Relaxed structures: Ba2ZnO3

In Ba2ZnO3, every Zn atom was replaced by Be, Cd or Hg. Each began in the structure of Ba2ZnO3, and the atoms and the lattice relaxed within its symmetry.

Ba2ZnO3 (C2/c), relaxed in PBE (SIESTA):
{"group": "C2/c", "cell": {"a": 5.909, "b": 11.533, "c": 12.694, "beta": 93.44}, "sites": [["Ba", "8f", 0.2332, 0.2052, 0.3476], ["Ba", "8f", 0.2396, 0.1036, 0.9251], ["O", "4e", 0, 0.0079, 0.25], ["O", "4e", 0, 0.4047, 0.25], ["O", "8f", 0.1808, 0.3277, 0.8676], ["O", "8f", 0.2271, 0.0985, 0.5347], ["Zn", "8f", 0.2279, 0.4972, 0.8363]]}

Ba2HgO3 (C2/c), relaxed in PBE (SIESTA):
{"group": "C2/c", "cell": {"a": 6.226, "b": 12.034, "c": 12.916, "beta": 94.24}, "sites": [["Ba", "8f", 0.2087, 0.1031, 0.9213], ["Ba", "8f", 0.2293, 0.2077, 0.3503], ["Hg", "8f", 0.1922, 0.4903, 0.8391], ["O", "4e", 0, 0.0233, 0.25], ["O", "4e", 0, 0.3717, 0.25], ["O", "8f", 0.1612, 0.3112, 0.8746], ["O", "8f", 0.2, 0.1052, 0.5241]]}

Ba2CdO3 (C2/c), held on the lattice of Ba2ZnO3, relaxed in PBEsol (VASP):
{"group": "C2/c", "cell": {"a": 5.811, "b": 11.286, "c": 12.464, "beta": 93.5}, "sites": [["Ba", "8f", 0.2263, 0.2079, 0.3481], ["Ba", "8f", 0.2267, 0.104, 0.9226], ["Cd", "8f", 0.2043, 0.4931, 0.8409], ["O", "4e", 0, 0.0106, 0.25], ["O", "4e", 0, 0.3775, 0.25], ["O", "8f", 0.1676, 0.3117, 0.8732], ["O", "8f", 0.2101, 0.1054, 0.5233]]}
